Relaxed structures: InGa6P7

One point defect at a time was put into InGa6P7: P vacancy (site 1 of 4); Ga vacancy (site 3 of 3). The perfect cell has 28 atoms. Its lattice was held, and the atoms relaxed.

A neutral P vacancy (site 1 of 4) in InGa6P7 (Imm2), 28-atom cell, relaxed in r2SCAN:
27
Lattice="3.8959 0 -5.519 3.8959 0 5.519 -1.9479 -13.6558 2.7595" pbc="T T T"
P 3.83 -2.221 -4.207
Ga 1.973 -5.859 -2.79
Ga 1.955 -9.677 -2.73
P 5.828 -0.103 -1.596
P 1.946 -0.024 -1.586
P 1.943 -3.963 -1.381
P 1.946 -11.592 -1.342
P 1.957 -7.761 -1.344
Ga 3.934 -4.057 -0.112
Ga 0.007 -11.616 0.016
Ga 3.888 -11.649 0.011
Ga 0.033 -7.766 0.069
Ga 3.887 -7.776 0.058
P 0.015 -9.706 1.438
P 3.893 -9.726 1.435
P 3.872 -5.836 1.448
P 3.92 -2.176 1.351
P 0.072 -5.829 1.456
Ga 1.911 -2.12 2.606
Ga 5.84 -2.07 2.733
In 1.937 -13.65 2.767
Ga 1.953 -9.588 2.816
Ga 1.983 -5.5 3.024
P 1.95 -11.532 4.197
P 1.964 -7.641 4.232
Ga 3.799 -4.112 5.354
In 3.889 -0.041 5.506

A neutral P vacancy (site 1 of 4) in InGa6P7 (Imm2), 28-atom cell, relaxed in PBEsol:
27
Lattice="3.8851 0 -5.5006 3.8851 0 5.5006 -1.9425 -13.6245 2.7503" pbc="T T T"
P 3.828 -2.221 -4.189
Ga 1.973 -5.838 -2.783
Ga 1.952 -9.657 -2.723
P 5.811 -0.144 -1.588
P 1.941 -0.021 -1.577
P 1.934 -3.947 -1.376
P 1.943 -11.572 -1.338
P 1.953 -7.739 -1.345
Ga 3.923 -4.023 -0.108
Ga 3.878 -11.65 0.019
Ga 0.009 -11.589 0.015
Ga 3.879 -7.759 0.051
Ga 0.034 -7.739 0.063
P 0.016 -9.676 1.427
P 3.884 -9.71 1.426
P 0.074 -5.8 1.44
P 3.868 -5.816 1.435
P 3.896 -2.162 1.36
Ga 1.901 -2.235 2.667
Ga 5.826 -2.06 2.716
In 1.933 -13.615 2.763
Ga 1.949 -9.55 2.805
Ga 1.982 -5.445 2.989
P 1.943 -11.497 4.183
P 1.96 -7.59 4.205
Ga 3.763 -4.084 5.319
In 3.877 -0.049 5.494

A neutral Ga vacancy (site 3 of 3) in InGa6P7 (Imm2), 28-atom cell, relaxed in r2SCAN:
27
Lattice="3.8959 0 -5.519 3.8959 0 5.519 -1.9479 -13.6558 2.7595" pbc="T T T"
P 3.906 -2.086 -4.113
Ga 2.013 -9.699 -2.75
Ga 1.956 -5.861 -2.748
Ga 1.951 -1.963 -2.747
P 5.844 -0.028 -1.505
P 1.952 -3.928 -1.368
P 2.05 -11.581 -1.321
P 1.957 -7.773 -1.341
Ga 0 -7.851 0.026
Ga 3.894 -7.822 0.038
Ga 0.01 -3.976 -0.001
Ga 3.888 -3.976 0.013
Ga 3.895 -11.633 0.109
P 0.004 -13.476 0.963
P -0.002 -9.803 1.321
P 0.003 -5.892 1.399
P 3.892 -5.888 1.417
P 3.888 -2.082 1.409
P 3.893 -9.717 1.486
In -1.834 -13.634 2.706
In 1.839 -13.636 2.711
Ga 1.878 -9.701 2.772
Ga 1.94 -5.868 2.781
Ga 1.948 -2.034 2.753
P 1.843 -11.581 4.197
P 1.936 -7.78 4.18
P 1.944 -3.944 4.175

A neutral Ga vacancy (site 3 of 3) in InGa6P7 (Imm2), 28-atom cell, relaxed in PBEsol:
27
Lattice="3.8851 0 -5.5006 3.8851 0 5.5006 -1.9425 -13.6245 2.7503" pbc="T T T"
P 3.892 -2.051 -4.124
Ga 1.98 -9.742 -2.713
Ga 1.945 -5.84 -2.738
P 5.821 -0.016 -1.526
P 1.942 -3.87 -1.386
P 1.95 -7.774 -1.341
P 1.856 -11.573 -1.191
Ga 3.887 -11.621 -0.008
Ga 3.888 -7.828 0.038
Ga 0.007 -3.967 -0.004
Ga 3.875 -3.953 0
Ga 0.008 -7.895 0.051
P -0.013 -13.281 0.907
P 0.011 -9.876 1.357
P 0.006 -5.903 1.39
P 3.882 -5.876 1.396
P 3.868 -2.041 1.374
P 3.89 -9.735 1.454
In -1.848 -13.531 2.705
In 1.831 -13.532 2.697
Ga 1.939 -2.023 2.735
Ga 5.821 -1.87 2.743
Ga 1.922 -9.758 2.797
Ga 1.943 -5.881 2.772
P 1.939 -3.943 4.144
P 1.944 -7.803 4.168
P 2.034 -11.592 4.312
